Crystal record: SrIn5 (Cmmm)

The starting structure is a calculated one from the Alexandria database (agm001194017).

Structure relaxed by r2SCAN in our DFT code. Relaxed separately: PBEsol (our DFT code) and the machine-learned potential MACE-MPA-0.

Computing times, on virtual CPUs of a shared Intel Xeon server
Method | k-points | One run
r2SCAN (our DFT code) | 8×8×8 | 2.2 min on 2 CPUs
r2SCAN (GPAW) | 8×8×8 | not given
PBEsol (our DFT code) | 8×8×8 | 2.3 min on 1 CPU
r2SCAN+SOC (our DFT code) | 8×8×8 | 4.5 min on 2 CPUs
HSE06 (our DFT code) | 8×8×8 | 2.3 min on 8 CPUs
HISS (our DFT code) | 8×8×8 | 2.6 min on 8 CPUs
MACE-MPA-0 | n/a | under 1 s on 1 CPU
One run is the wall time to compute the 6-atom cell from scratch, at fixed geometry with those k-points, plus any analysis of its bands, orbitals and charges, which differs between methods.

The density of states is a broadened average over interpolated bands, and can be 20% or more from the value at the Fermi level itself.

data_SrIn5
_symmetry_space_group_name_H-M 'Cmmm'
_symmetry_Int_Tables_number 65
_cell_length_a 4.723
_cell_length_b 13.778
_cell_length_c 5.104
_cell_angle_alpha 90
_cell_angle_beta 90
_cell_angle_gamma 90
loop_
_atom_site_label
_atom_site_fract_x
_atom_site_fract_y
_atom_site_fract_z
Sr1 0 0 0
In1 0 0.5 0.5
In2 0 0.32 0
In3 0 0.1726 0.5

At 0 K, PBEsol finds no imaginary vibration at the zone centre.

Property | r2SCAN | PBEsol | MACE-MPA-0
Formation energy (eV/atom) | −0.271 | −0.237 | −0.214
Volume per atom (Å³) | 27.68 | 26.68 | 28.40
Bulk modulus (GPa) | n/a | 40 | 29
Density of states at E_F (states/eV per atom) | 0.36 | 0.39 | n/a
Shear modulus (GPa) | n/a | 16 | 11
Debye temperature from elasticity (K) | n/a | 172 | 141
Highest phonon at Γ (cm⁻¹) | n/a | 131 | 114

It has no band gap in r2SCAN. It has none in HSE06 or HISS either.